Relaxed structures: Zr4AgZn

Films of Zr4AgZn with (110) faces were cut to different thicknesses. Each has the bulk's composition, and bare surfaces. The in-plane lattice was held at the bulk's, and all atoms relaxed.

Zr4AgZn (P4/mmm), relaxed in r2SCAN+D3(BJ)-ATM:
{"group": "P4/mmm", "cell": {"a": 3.266, "c": 11.58}, "sites": [["Ag", "1a", 0, 0, 0], ["Zn", "1d", 0.5, 0.5, 0.5], ["Zr", "2g", 0, 0, 0.3492], ["Zr", "2h", 0.5, 0.5, 0.1677]]}

The (110) surface of Zr4AgZn (P4/mmm), 4.6 Å film, relaxed in r2SCAN:
12
Lattice="11.6089 0 0 0 4.639 0 0 0 15.2955" pbc="T T F"
Zn 5.804 0 6.107
Zr 2.107 0 6.624
Zr 9.502 0 6.624
Zr 4.247 2.319 6.665
Zr 7.362 2.319 6.665
Ag 0 2.319 6.759
Ag 0 0 8.536
Zr 4.247 0 8.631
Zr 7.362 0 8.631
Zr 2.107 2.319 8.671
Zr 9.502 2.319 8.671
Zn 5.804 2.319 9.188

The (110) surface of Zr4AgZn (P4/mmm), 4.6 Å film, relaxed in PBEsol:
12
Lattice="11.439 0 0 0 4.5914 0 0 0 15.2955" pbc="T T F"
Zn 5.72 0 6.079
Zr 2.064 0 6.618
Zr 9.375 0 6.618
Zr 4.179 2.296 6.707
Zr 7.26 2.296 6.707
Ag 0 2.296 6.753
Ag 0 0 8.543
Zr 4.179 0 8.588
Zr 7.26 0 8.588
Zr 2.064 2.296 8.678
Zr 9.375 2.296 8.678
Zn 5.72 2.296 9.216

The (110) surface of Zr4AgZn (P4/mmm), 4.6 Å film, relaxed in r2SCAN+D3(BJ)-ATM:
12
Lattice="11.5787 0 0 0 4.6192 0 0 0 15.2955" pbc="T T F"
Zn 5.789 0 6.121
Zr 2.101 0 6.623
Zr 9.478 0 6.623
Zr 4.235 2.31 6.649
Zr 7.343 2.31 6.649
Ag 0 2.31 6.753
Ag 0 0 8.542
Zr 4.235 0 8.646
Zr 7.343 0 8.646
Zr 2.101 2.31 8.673
Zr 9.478 2.31 8.673
Zn 5.789 2.31 9.174

The (110) surface of Zr4AgZn (P4/mmm), 6.9 Å film, relaxed in r2SCAN:
18
Lattice="11.6089 0 0 0 4.639 0 0 0 17.5909" pbc="T T F"
Zn 5.804 0 6.186
Zr 2 0 6.643
Zr 9.609 0 6.643
Zr 4.184 2.319 6.566
Zr 7.425 2.319 6.566
Ag 0 2.319 6.722
Ag 0 0 8.795
Zr 4.169 0 8.795
Zr 7.44 0 8.795
Zr 2.035 2.319 8.795
Zn 5.804 2.319 8.795
Zr 9.574 2.319 8.795
Zr 2 0 10.948
Zr 9.609 0 10.948
Ag 0 2.319 10.869
Zr 4.184 2.319 11.025
Zr 7.425 2.319 11.025
Zn 5.804 0 11.405

The (110) surface of Zr4AgZn (P4/mmm), 6.9 Å film, relaxed in PBEsol:
18
Lattice="11.439 0 0 0 4.5914 0 0 0 17.5909" pbc="T T F"
Zn 5.72 0 6.207
Zr 4.109 2.296 6.596
Zr 7.33 2.296 6.596
Zr 1.968 0 6.651
Zr 9.471 0 6.651
Ag 0 2.296 6.721
Ag 0 0 8.795
Zr 4.103 0 8.795
Zr 7.336 0 8.795
Zr 1.989 2.296 8.795
Zn 5.72 2.296 8.795
Zr 9.45 2.296 8.795
Zr 1.968 0 10.94
Zr 9.471 0 10.94
Ag 0 2.296 10.87
Zr 4.109 2.296 10.995
Zr 7.33 2.296 10.995
Zn 5.72 0 11.384

The (110) surface of Zr4AgZn (P4/mmm), 6.9 Å film, relaxed in r2SCAN+D3(BJ)-ATM:
18
Lattice="11.5787 0 0 0 4.6192 0 0 0 17.5909" pbc="T T F"
Zn 5.789 0 6.201
Zr 1.992 0 6.639
Zr 9.587 0 6.639
Zr 4.17 2.31 6.563
Zr 7.409 2.31 6.563
Ag 0 2.31 6.723
Ag 0 0 8.795
Zr 4.155 0 8.795
Zr 7.423 0 8.795
Zr 2.027 2.31 8.795
Zn 5.789 2.31 8.795
Zr 9.552 2.31 8.795
Ag 0 2.31 10.868
Zr 1.992 0 10.952
Zr 9.587 0 10.952
Zr 4.17 2.31 11.028
Zr 7.409 2.31 11.028
Zn 5.789 0 11.389

The (110) surface of Zr4AgZn (P4/mmm), 9.2 Å film, relaxed in r2SCAN:
24
Lattice="11.6089 0 0 0 4.639 0 0 0 19.8864" pbc="T T F"
Zn 5.804 0 6.191
Zr 4.178 2.319 6.534
Zr 7.431 2.319 6.534
Zr 1.91 0 6.647
Zr 9.699 0 6.647
Ag 0 2.319 6.706
Zr 4.145 0 8.706
Zr 7.464 0 8.706
Zr 2.064 2.319 8.787
Zr 9.544 2.319 8.787
Ag 0 0 8.862
Zn 5.804 2.319 8.877
Zn 5.804 0 11.009
Ag 0 2.319 11.025
Zr 2.064 0 11.1
Zr 9.544 0 11.1
Zr 4.145 2.319 11.18
Zr 7.464 2.319 11.18
Ag 0 0 13.181
Zr 1.91 2.319 13.24
Zr 9.699 2.319 13.24
Zr 4.178 0 13.352
Zr 7.431 0 13.352
Zn 5.804 2.319 13.695

The (110) surface of Zr4AgZn (P4/mmm), 9.2 Å film, relaxed in PBEsol:
24
Lattice="11.439 0 0 0 4.5914 0 0 0 19.8864" pbc="T T F"
Zn 5.72 0 6.198
Zr 4.104 2.296 6.583
Zr 7.335 2.296 6.583
Zr 1.878 0 6.665
Zr 9.561 0 6.665
Ag 0 2.296 6.725
Zr 4.085 0 8.707
Zr 7.354 0 8.707
Zr 2.025 2.296 8.796
Zr 9.414 2.296 8.796
Ag 0 0 8.889
Zn 5.72 2.296 8.898
Zn 5.72 0 10.988
Ag 0 2.296 10.997
Zr 2.025 0 11.09
Zr 9.414 0 11.09
Zr 4.085 2.296 11.179
Zr 7.354 2.296 11.179
Ag 0 0 13.161
Zr 1.878 2.296 13.222
Zr 9.561 2.296 13.222
Zr 4.104 0 13.304
Zr 7.335 0 13.304
Zn 5.72 2.296 13.688

The (110) surface of Zr4AgZn (P4/mmm), 9.2 Å film, relaxed in r2SCAN+D3(BJ)-ATM:
24
Lattice="11.5787 0 0 0 4.6192 0 0 0 19.8864" pbc="T T F"
Zn 5.789 0 6.214
Zr 4.161 2.31 6.538
Zr 7.418 2.31 6.538
Zr 1.906 0 6.645
Zr 9.673 0 6.645
Ag 0 2.31 6.712
Zr 4.13 0 8.714
Zr 7.448 0 8.714
Zr 2.053 2.31 8.79
Zr 9.526 2.31 8.79
Ag 0 0 8.87
Zn 5.789 2.31 8.877
Zn 5.789 0 11.009
Ag 0 2.31 11.017
Zr 2.053 0 11.096
Zr 9.526 0 11.096
Zr 4.13 2.31 11.173
Zr 7.448 2.31 11.173
Ag 0 0 13.174
Zr 1.906 2.31 13.242
Zr 9.673 2.31 13.242
Zr 4.161 0 13.348
Zr 7.418 0 13.348
Zn 5.789 2.31 13.673
